Tetragonal InZrCN from first principles

InZrCN was modelled from InTiCN (P4/mmm; itself made from TiN by substitution) by replacing Ti by Zr.

Method
PBE: plane-wave DFT (ABINIT), gave the structure
SevenNet-0: machine-learned potential, relaxed for itself
AM05: plane-wave DFT (VASP), relaxed for itself

Computing times, on virtual CPUs of a shared server
Method | k-points | One run
PBE (ABINIT) | 12×12×8 | 2.5 min on 8 CPUs
AM05 (VASP) | 12×12×8 | not given
rSCAN (VASP) | 12×12×8 | not given
SevenNet-0 | n/a | under 1 s on 1 CPU
One run is the wall time to compute the 4-atom cell from scratch, at fixed geometry with those k-points, plus any analysis of its bands, orbitals and charges, which differs between methods.

The density of states is a broadened average over interpolated bands, and can be 20% or more from the value at the Fermi level itself. The formation energy's elemental references include diamond-cubic C. The Fermi velocity is from interpolated bands, which at times puts it 10 to 20% too low.

Structure
data_InZrCN
_symmetry_space_group_name_H-M 'P4/mmm'
_symmetry_Int_Tables_number 123
_cell_length_a 3.276
_cell_length_b 3.276
_cell_length_c 4.95
_cell_angle_alpha 90
_cell_angle_beta 90
_cell_angle_gamma 90
loop_
_atom_site_label
_atom_site_fract_x
_atom_site_fract_y
_atom_site_fract_z
C1 0 0 0.5
N1 0.5 0.5 0
Zr1 0 0 0
In1 0.5 0.5 0.5

Properties
Property | PBE | SevenNet-0 | AM05
Formation energy (eV/atom) | −0.105 | −0.245 | n/a
Volume per atom (Å³) | 13.28 | 12.93 | 12.81
Bulk modulus (GPa) | n/a | 207 | n/a
Density of states at E_F (states/eV per atom) | 0.21 | n/a | 0.21
Mean Fermi velocity (10⁵ m/s) | 7.3 | n/a | 7.5

It has no band gap in PBE, and the states at the Fermi level are mainly Zr d and C p.

Stability
At 0 K, SevenNet-0 finds no imaginary vibration in a supercell of 32 atoms.